Relaxed structures: PdAuSn2

Films of PdAuSn2 were cut with (10-10) or (11-20) faces. Each has the bulk's composition, and bare surfaces. The in-plane lattice was held at the bulk's, and all atoms relaxed.

The (10-10) surface of PdAuSn2 (P-3m1), 10.8 Å film, relaxed in PBEsol (GPAW):
12
Lattice="4.151 0 0 0 5.6088 0 0 0 22.5867" pbc="T T F"
Sn 0 1.402 6.655
Pd 2.075 0.07 7.748
Au 2.075 2.881 7.786
Sn 0 4.344 8.859
Sn 2.075 1.307 10.126
Pd 0 0 11.293
Au 0 2.804 11.293
Sn 2.075 4.301 12.461
Sn 0 1.264 13.728
Au 2.075 2.728 14.8
Pd 2.075 5.538 14.839
Sn 0 4.207 15.931
